HfSeH2 (I4mm)

The starting structure is a calculated one from the Alexandria database (agm002071839).

The geometry is from r2SCAN (VASP, 520 eV cutoff) under symmetry constraints. Single-point runs followed with G0W0@r2SCAN (VASP).

Computing times, on virtual CPUs of a shared Intel Xeon server
Method | k-points | One run
r2SCAN (VASP) | 8×8×8 | not given
rSCAN (GPAW) | 8×8×8 | 99 s on 2 CPUs
MN15-L (VASP) | 8×8×8 | not given
MN12-SX (VASP) | 5×5×5 | not given
HSE06 (VASP) | 5×5×5 | not given
G0W0@r2SCAN (VASP) | 6×6×6 | not given
evGW0@r2SCAN (VASP) | 4×4×4 | not given
RPA@r2SCAN (VASP) | n/a | not given
One run is the wall time to compute the 4-atom cell from scratch, at fixed geometry with those k-points, plus any analysis of its bands, orbitals and charges, which differs between methods. Semilocal runs correct the energies, forces and stresses of HSE06 (VASP) for a coarse k-mesh, and a single run's time leaves them out. The RPA's time for a cell covers about twenty starts of its program, on the primitive cell and several k-meshes, which count as one run.

The G0W0@r2SCAN gap is rough, as its basis and k-mesh aren't fully converged. A mobility here is the drift mobility that phonons alone allow, with no impurities, defects or alloy disorder; a Hall mobility can be 0.6 to 2 times that. It is from the Boltzmann equation at the r2SCAN geometry, with bands fitted to a separate HSE06 run and spin–orbit coupling added. The phonons and couplings are PBEsol's, as the program for them takes no meta-GGA. The phonons are adjusted to match the speeds of sound and zone-centre vibrations of r2SCAN (VASP), and PBEsol's permittivity is lowered by a rule tuned to measured ones. In tests with r2SCAN the mobility was 0.7 to 1.2 times the highest measured one for the purest crystals (Si, Ge, GaAs and InP). Across 33 crystals this ratio was typically 1.3, as it was with PBEsol, and between 0.8 and 5 in four cases out of five. A change of under about 10% can be numerical.

The crystal is tetragonal (I4mm). Its primitive cell in JSON:
{"lattice_angstrom": [[0.0, -3.4349, 0.0], [-3.4349, 0.0, 0.0], [1.7175, -1.7175, -4.323]], "species": ["H", "H", "Se", "Hf"], "fractional": [[0.5982, 0.9018, 0.8036], [0.0982, 0.4018, 0.8036], [0.3357, 0.6643, 0.3285], [0.0015, 0.9985, 0.9969]]}

Band gap (eV): r2SCAN gives 0.79, G0W0@r2SCAN gives 1.19
Formation energy (eV/atom): r2SCAN gives −0.819
Volume per atom (Å³): r2SCAN gives 12.75
Electron mobility at 300 K (mean over directions), in cm²/(V s): r2SCAN gives 194

In r2SCAN the gap is indirect; the valence edge is mainly Se p and Hf d; the conduction edge is mainly Hf d and Hf s. The self-consistent evGW0@r2SCAN in the program VASP gives a band gap of 1.19 eV. Local-orbital vdW-DF2 in the program SIESTA disagrees on the volume per atom, giving 14.23 Å³. PBEsol in the program Quantum ESPRESSO disagrees on the band gap, giving 0.30 eV.

At 0 K, r2SCAN finds no imaginary vibration at the zone centre. The RPA's numerical error is about 5 meV per atom in a crystal with a clear gap and 15 in one without, or at times three times that, so it doesn't resolve smaller differences. In RPA@r2SCAN (VASP), at the r2SCAN geometry, this crystal's formation energy from the elements is −0.747 eV/atom.